Crystal record: Ca4FeVO8 (Cmmm)

The starting structure is that of Sr4FeMoO8 (Cmmm), with Mo replaced by V, and Sr replaced by Ca.

VASP relaxed the atoms and the lattice in PBE+U, with PBE PAW potentials (O, Ca_pv, V_pv, Fe_pv), a 520 eV cutoff, Gaussian smearing of 0.05 eV, U = 3.25 eV on V d, U = 5.3 eV on Fe d and 4×3×3 k-points along the computed cell's own vectors. r2SCAN was run once at that geometry, with no U, from the same starting spins. The spins are collinear and spin–orbit coupling is left out, so no moment has an orbital part. An atom's moment is the part within a sphere round it, so the atoms' moments needn't add up to the cell's. In a test, such moments on V to Ni lay typically 0.2 to 0.4 μB from measured ordered moments. In a test, a search of spin orders like the one below ended with antiparallel spins for three in four known antiferromagnets, and with parallel ones for seven in eight ferromagnets.

Computing times, on virtual CPUs of a shared Intel Xeon server
Method | k-points | Work | Runs | Total CPU time
PBE+U (VASP) | 4×3×3 | 1 cell of 28 atoms, relaxed | 9 | 5.9 h
r2SCAN (VASP) | 4×3×3 | 1 cell of 28 atoms, fixed geometry | 1 | 77 min
A total includes any relaxation, mostly from another method's geometry, and further runs for band edges, spin states, other properties or references, whose cells and meshes can differ.

A machine-learned potential finds that the relaxed structure, once disturbed, distorts and gains about 8 meV per atom or more. The PBE+U formation energy is against the pure elements, each relaxed by the same method but with no U on V or Fe. It includes the fitted corrections of Wang et al. (2021) that the Materials Project uses: −0.687 eV for each O, −1.700 eV for each V and −2.256 eV for each Fe. In a test on known compounds, such values lay typically 0.05 eV per atom from measured enthalpies, and over 0.18 in one case of ten. It doesn't show whether the crystal is stable against other compounds.

The crystal is orthorhombic (Cmmm). Its 28-atom cell in JSON:
{"lattice_angstrom": [[-2.6961, 5.9855, 0.0], [-5.3922, 0.0, -5.3991], [-5.3922, 0.0, 5.3991]], "species": ["O", "O", "O", "O", "O", "O", "O", "O", "O", "O", "O", "O", "O", "O", "O", "O", "Ca", "Ca", "Ca", "Ca", "Ca", "Ca", "Ca", "Ca", "V", "V", "Fe", "Fe"], "fractional": [[0.6636, 0.5841, 0.5841], [0.6731, 0.5817, 0.0817], [0.3269, 0.4183, 0.9183], [0.3364, 0.9159, 0.9159], [0.0, 0.7426, 0.0008], [0.0, 0.2574, 0.9992], [0.0, 0.5008, 0.2426], [0.0, 0.4992, 0.7574], [0.6636, 0.0841, 0.0841], [0.6731, 0.0817, 0.5817], [0.3269, 0.9183, 0.4183], [0.3364, 0.4159, 0.4159], [0.0, 0.2426, 0.5008], [0.0, 0.7574, 0.4992], [0.0, 0.0008, 0.7426], [0.0, 0.9992, 0.2574], [0.2937, 0.6766, 0.6766], [0.2919, 0.677, 0.177], [0.7081, 0.323, 0.823], [0.7063, 0.8234, 0.8234], [0.2937, 0.1766, 0.1766], [0.2919, 0.177, 0.677], [0.7081, 0.823, 0.323], [0.7063, 0.3234, 0.3234], [0.0, 0.5, 0.0], [0.0, 0.0, 0.5], [0.0, 0.0, 0.0], [0.0, 0.5, 0.5]]}

Spin moments in μB, in the same order of atoms:
PBE+U: −0.11 0.00 0.00 0.11 0.06 0.06 −0.06 −0.06 0.11 0.00 0.00 −0.11 −0.06 −0.06 0.06 0.06 −0.02 0.00 0.00 0.02 0.02 0.00 0.00 −0.02 0.00 0.00 4.26 −4.26
r2SCAN: −0.15 0.00 0.00 0.15 0.08 0.08 −0.08 −0.08 0.15 0.00 0.00 −0.15 −0.08 −0.08 0.08 0.08 −0.02 0.00 0.00 0.02 0.02 0.00 0.00 −0.02 0.00 0.00 4.06 −4.06

Net spin moment of the 28-atom cell: PBE+U gives 0.00 μB, r2SCAN gives 0.00 μB
Formation energy: PBE+U gives −2.838 eV/atom
Volume: PBE+U gives 12.45 Å³ per atom

In PBE+U the state given has antiparallel spins that cancel, and a gap at the computed k-points. Its spins started with sizes of 5 μB on Fe. The cell was doubled to hold this order. The crystal was first relaxed from a start with parallel spins, and two other patterns of signs were then tried at that geometry. The lower lay 6 meV per atom of Fe below the first state, so it was relaxed in its turn and is the one given. The first had parallel spins, with a net moment of 10.00 μB for this cell. So small a difference leaves the true order open. The relaxation kept the symmetry of the atoms and their starting spins. Any distortions of under 0.02 Å were then averaged out.